Relaxed structures: LuGaO3

The amount of Zr in strained LuGaO3 was varied, by putting it in place of one Lu atom in cells of 35 and 20 atoms. In each cell the atoms and the lattice normal to the strained plane relaxed.

LuGaO3 (P3m1), under -3.6% of biaxial strain in the (0001) plane (on the ordered crystal's own axes), relaxed in PBEsol (VASP):
{"group": "P3m1", "cell": {"a": 3.184, "c": 6.752}, "sites": [["Ga", "1a", 0, 0, 0.3445], ["Lu", "1b", "1/3", "2/3", 0.8101], ["O", "1a", 0, 0, 0.6154], ["O", "1b", "1/3", "2/3", 0.2789], ["O", "1c", "2/3", "1/3", 0.9511]]}

Zr substituting for Lu in LuGaO3 (P3m1), under -3.6% of biaxial strain in the (0001) plane (on the ordered crystal's own axes), 14.3% Zr, spin-polarized, relaxed in PBEsol (VASP):
{"group": "P3", "cell": {"a": 8.425, "c": 7.009}, "sites": [["Ga", "1c", "2/3", "1/3", 0.3519], ["Ga", "3d", 0.0951, 0.477, 0.3551], ["Ga", "3d", 0.237, 0.1897, 0.3542], ["Lu", "3d", 0.143, 0.713, 0.8029], ["Lu", "3d", 0.43, 0.1442, 0.8026], ["O", "1a", 0, 0, 0.2839], ["O", "1b", "1/3", "2/3", 0.9391], ["O", "1c", "2/3", "1/3", 0.6169], ["O", "3d", 0.0454, 0.2285, 0.9346], ["O", "3d", 0.0947, 0.477, 0.6186], ["O", "3d", 0.1429, 0.7155, 0.2881], ["O", "3d", 0.23, 0.1843, 0.6194], ["O", "3d", 0.4274, 0.1425, 0.2877], ["O", "3d", 0.4764, 0.3816, 0.9374], ["Zr", "1a", 0, 0, 0.8061]]}

Zr substituting for Lu in LuGaO3 (P3m1), under -3.6% of biaxial strain in the (0001) plane (on the ordered crystal's own axes), 25% Zr, spin-polarized, relaxed in PBEsol (VASP):
{"group": "P3m1", "cell": {"a": 6.369, "c": 7.207}, "sites": [["Ga", "1b", "1/3", "2/3", 0.3629], ["Ga", "3d", 0.3317, 0.1658, 0.3595], ["Lu", "3d", 0.5007, 0.0013, 0.7946], ["O", "1a", 0, 0, 0.2901], ["O", "1b", "1/3", "2/3", 0.6213], ["O", "1c", "2/3", "1/3", 0.9247], ["O", "3d", 0.1614, 0.3227, 0.9264], ["O", "3d", 0.3229, 0.1614, 0.6215], ["O", "3d", 0.5001, 0.0001, 0.2967], ["Zr", "1a", 0, 0, 0.8047]]}
